Relaxed structures: CH7P7O4

Hydrostatic pressure was applied to CH7P7O4. The atoms and the lattice relaxed at each pressure.

CH7P7O4 (Pc), relaxed in rVV10 (our DFT code):
{"group": "Pc", "cell": {"a": 3.824, "b": 8.646, "c": 17.052, "beta": 98.22}, "sites": [["C", "2a", 0.9325, 0.4819, 0.8066], ["H", "2a", 0.1464, 0.1447, 0.4629], ["H", "2a", 0.2345, 0.2271, 0.8158], ["H", "2a", 0.3117, 0.3699, 0.9242], ["H", "2a", 0.7307, 0.2981, 0.4777], ["H", "2a", 0.753, 0.2379, 0.3016], ["H", "2a", 0.8099, 0.4174, 0.1715], ["H", "2a", 0.8469, 0.3351, 0.6798], ["O", "2a", 0.1135, 0.1737, 0.6235], ["O", "2a", 0.6008, 0.0666, 0.7379], ["O", "2a", 0.6482, 0.0565, 0.9951], ["O", "2a", 0.7119, 0.3604, 0.0246], ["P", "2a", 0.0353, 0.3302, 0.3404], ["P", "2a", 0.0384, 0.3136, 0.8656], ["P", "2a", 0.0996, 0.3073, 0.472], ["P", "2a", 0.2325, 0.1925, 0.1385], ["P", "2a", 0.3151, 0.0471, 0.6688], ["P", "2a", 0.6654, 0.459, 0.7113], ["P", "2a", 0.729, 0.1925, 0.0488]]}

CH7P7O4 (Pc), relaxed in r2SCAN+D3(BJ) (VASP):
{"group": "Pc", "cell": {"a": 3.738, "b": 8.665, "c": 16.855, "beta": 97.9}, "sites": [["C", "2a", 0.9305, 0.4808, 0.8066], ["H", "2a", 0.1501, 0.1484, 0.4616], ["H", "2a", 0.2321, 0.2281, 0.8158], ["H", "2a", 0.31, 0.3701, 0.9251], ["H", "2a", 0.7273, 0.3005, 0.4787], ["H", "2a", 0.7543, 0.2405, 0.2994], ["H", "2a", 0.8074, 0.4205, 0.1706], ["H", "2a", 0.8463, 0.3339, 0.6799], ["O", "2a", 0.1197, 0.1693, 0.6223], ["O", "2a", 0.6139, 0.0655, 0.7353], ["O", "2a", 0.6459, 0.0588, 0.9979], ["O", "2a", 0.7088, 0.3574, 0.0272], ["P", "2a", 0.029, 0.3339, 0.3401], ["P", "2a", 0.0373, 0.3155, 0.8658], ["P", "2a", 0.0979, 0.3087, 0.4701], ["P", "2a", 0.2345, 0.1896, 0.1395], ["P", "2a", 0.323, 0.0459, 0.6677], ["P", "2a", 0.6659, 0.4575, 0.7113], ["P", "2a", 0.7211, 0.1926, 0.0515]]}

CH7P7O4 (Pc), at 1.5 GPa, relaxed in rVV10 (our DFT code):
{"group": "Pc", "cell": {"a": 3.736, "b": 8.449, "c": 16.361, "beta": 96.44}, "sites": [["C", "2a", 0.0852, 0.4748, 0.195], ["H", "2a", 0.1679, 0.4459, 0.8394], ["H", "2a", 0.1869, 0.3072, 0.3183], ["H", "2a", 0.2652, 0.2927, 0.5136], ["H", "2a", 0.2778, 0.2384, 0.6983], ["H", "2a", 0.6942, 0.3646, 0.0764], ["H", "2a", 0.7533, 0.2222, 0.1893], ["H", "2a", 0.8484, 0.1372, 0.5391], ["O", "2a", 0.2851, 0.3753, 0.9812], ["O", "2a", 0.347, 0.0616, 0.0027], ["O", "2a", 0.3706, 0.0393, 0.2566], ["O", "2a", 0.8503, 0.1612, 0.3725], ["P", "2a", 0.2801, 0.2066, 0.9506], ["P", "2a", 0.3538, 0.4465, 0.2926], ["P", "2a", 0.6642, 0.0273, 0.3265], ["P", "2a", 0.7681, 0.2154, 0.8589], ["P", "2a", 0.8929, 0.3029, 0.5258], ["P", "2a", 0.9658, 0.3024, 0.1355], ["P", "2a", 0.9883, 0.333, 0.6614]]}

CH7P7O4 (Pc), at 1.5 GPa, relaxed in r2SCAN+D3(BJ) (VASP):
{"group": "Pc", "cell": {"a": 3.665, "b": 8.45, "c": 16.087, "beta": 95.49}, "sites": [["C", "2a", 0.0939, 0.4695, 0.1946], ["H", "2a", 0.1693, 0.4494, 0.8397], ["H", "2a", 0.1845, 0.3048, 0.319], ["H", "2a", 0.263, 0.2961, 0.5084], ["H", "2a", 0.2876, 0.2448, 0.6987], ["H", "2a", 0.6965, 0.3588, 0.0773], ["H", "2a", 0.751, 0.2229, 0.193], ["H", "2a", 0.8452, 0.1432, 0.541], ["O", "2a", 0.2847, 0.3739, 0.9811], ["O", "2a", 0.3419, 0.0635, 0.9974], ["O", "2a", 0.3571, 0.0326, 0.2603], ["O", "2a", 0.8375, 0.1542, 0.374], ["P", "2a", 0.0091, 0.3416, 0.66], ["P", "2a", 0.2826, 0.2098, 0.9478], ["P", "2a", 0.3552, 0.4422, 0.2929], ["P", "2a", 0.6561, 0.022, 0.3282], ["P", "2a", 0.7703, 0.2171, 0.857], ["P", "2a", 0.8935, 0.3064, 0.5264], ["P", "2a", 0.9661, 0.298, 0.1368]]}

CH7P7O4 (Pc), at 3 GPa, relaxed in rVV10 (our DFT code):
{"group": "Pc", "cell": {"a": 3.681, "b": 8.333, "c": 15.843, "beta": 95.09}, "sites": [["C", "2a", 0.099, 0.4645, 0.1954], ["H", "2a", 0.1538, 0.4627, 0.8447], ["H", "2a", 0.1993, 0.2915, 0.3193], ["H", "2a", 0.2606, 0.288, 0.5056], ["H", "2a", 0.3048, 0.2454, 0.6965], ["H", "2a", 0.6926, 0.3542, 0.0783], ["H", "2a", 0.7431, 0.2169, 0.1957], ["H", "2a", 0.8417, 0.1358, 0.5412], ["O", "2a", 0.2822, 0.3826, 0.9862], ["O", "2a", 0.3418, 0.0628, 0.9988], ["O", "2a", 0.3541, 0.0227, 0.2545], ["O", "2a", 0.8321, 0.1513, 0.3714], ["P", "2a", 0.0122, 0.3417, 0.6605], ["P", "2a", 0.2834, 0.2155, 0.9495], ["P", "2a", 0.3641, 0.4363, 0.2957], ["P", "2a", 0.6549, 0.0141, 0.3244], ["P", "2a", 0.7718, 0.2307, 0.8558], ["P", "2a", 0.8881, 0.3022, 0.523], ["P", "2a", 0.9652, 0.2883, 0.1371]]}

CH7P7O4 (Pc), at 3 GPa, relaxed in r2SCAN+D3(BJ) (VASP):
{"group": "Pc", "cell": {"a": 3.622, "b": 8.297, "c": 15.474, "beta": 93.21}, "sites": [["C", "2a", 0.1154, 0.4547, 0.1938], ["H", "2a", 0.1353, 0.4758, 0.8448], ["H", "2a", 0.2046, 0.2812, 0.3181], ["H", "2a", 0.2492, 0.2831, 0.4975], ["H", "2a", 0.3239, 0.2542, 0.6967], ["H", "2a", 0.6966, 0.341, 0.0805], ["H", "2a", 0.7447, 0.2153, 0.2023], ["H", "2a", 0.8318, 0.1406, 0.5469], ["O", "2a", 0.2808, 0.387, 0.9885], ["O", "2a", 0.3308, 0.0688, 0.9865], ["O", "2a", 0.3409, 0.0098, 0.262], ["O", "2a", 0.8131, 0.142, 0.375], ["P", "2a", 0.0527, 0.355, 0.6571], ["P", "2a", 0.2847, 0.2283, 0.9441], ["P", "2a", 0.3653, 0.4277, 0.296], ["P", "2a", 0.6438, 0.0041, 0.3299], ["P", "2a", 0.7772, 0.2408, 0.8513], ["P", "2a", 0.8854, 0.3035, 0.5237], ["P", "2a", 0.9688, 0.2772, 0.1389]]}
